Relaxed structures: Si

Biaxial strain was applied to pure Si in the (001) plane. Positive strain is tensile. The atoms and the rest of the lattice relaxed, so that the only stress is the imposed one.

Si (Ia-3), -2% biaxial strain in the (001) plane, relaxed in PBE (VASP):
{"group": "Ibca", "cell": {"a": 6.527, "b": 6.527, "c": 6.725}, "sites": [["Si", "16f", 0.1487, 0.1472, 0.1468]]}

Si (Ia-3), -1% biaxial strain in the (001) plane, relaxed in PBE (VASP):
{"group": "Ibca", "cell": {"a": 6.593, "b": 6.593, "c": 6.693}, "sites": [["Si", "16f", 0.1487, 0.148, 0.1478]]}

Si (Ia-3), +1% biaxial strain in the (001) plane, relaxed in PBE (VASP):
{"group": "Ibca", "cell": {"a": 6.624, "b": 6.727, "c": 6.727}, "sites": [["Si", "16f", 0.1494, 0.1485, 0.1493]]}

Si (Ia-3), +2% biaxial strain in the (001) plane, relaxed in PBE (VASP):
{"group": "Ibca", "cell": {"a": 6.591, "b": 6.793, "c": 6.793}, "sites": [["Si", "16f", 0.1499, 0.1483, 0.1496]]}

Si (Ia-3), +2% biaxial strain in the (001) plane, other dimensions held, relaxed in PBE (VASP):
{"group": "Ibca", "cell": {"a": 6.66, "b": 6.793, "c": 6.793}, "sites": [["Si", "16f", 0.15, 0.1491, 0.1499]]}
